Cs2RbGdCl6 (Fm-3m)

The starting structure is Materials Project mp-1112516.

Method
VASP relaxed the atoms and the lattice in PBE+U, with PBE PAW potentials (Cl, Rb_sv, Cs_sv, Gd), a 520 eV cutoff, Gaussian smearing of 0.05 eV, U = 6 eV on Gd f and 4×4×4 k-points along the computed cell's own vectors. The spins are collinear and spin–orbit coupling is left out, so no moment has an orbital part. An atom's moment is the part within a sphere round it, so the atoms' moments needn't add up to the cell's. In a test, a search of spin orders like the one below ended with antiparallel spins for three in four known antiferromagnets, and with parallel ones for seven in eight ferromagnets.

Computing times, on virtual CPUs of a shared Intel Xeon server
Method | k-points | Work | Runs | Total CPU time
PBE+U (VASP) | 4×4×4 | 1 cell of 10 atoms, relaxed | 4 | 1.8 h
A total includes any relaxation, mostly from another method's geometry, and further runs for band edges, spin states, other properties or references, whose cells and meshes can differ.

A machine-learned potential finds that the relaxed structure, once disturbed, distorts and gains about 22 meV per atom or more. The PBE+U formation energy is against the pure elements, each relaxed by the same method. It includes the fitted corrections of Wang et al. (2021) that the Materials Project uses: −0.614 eV for each Cl. In a test on known compounds, such values lay typically 0.05 eV per atom from measured enthalpies, and over 0.18 in one case of ten. It doesn't show whether the crystal is stable against other compounds.

Structure
The crystal is cubic, Fm-3m (No. 225), with a = 11.637 Å. These and the sites are of the conventional cell, and the computed one has 10 atoms.

Element | Site | Position | Spin moment in PBE+U (μB)
Cl | 24e | 0, 0, 0.2300 | −0.01
Rb | 4b | 0, 0, 1/2 | 0.00
Cs | 8c | 1/4, 1/4, 1/4 | 0.00
Gd | 4a | 0, 0, 0 | 6.85

Results
Net spin moment of the 10-atom cell: PBE+U gives 7.00 μB
Formation energy: PBE+U gives −2.530 eV/atom
Volume: PBE+U gives 39.39 Å³ per atom

In PBE+U the state given has parallel spins, and a gap at the computed k-points. Its spins started with sizes of 7 μB on Gd. The crystal was first relaxed from a start with parallel spins, and one other pattern of signs was then tried at that geometry. The first state is the one given. The other had antiparallel spins that cancel, and lay within 1 meV per atom of Gd of it, above or below. So small a difference leaves the true order open. The relaxation kept the symmetry of the atoms and their starting spins. Any distortions of under 0.02 Å were then averaged out.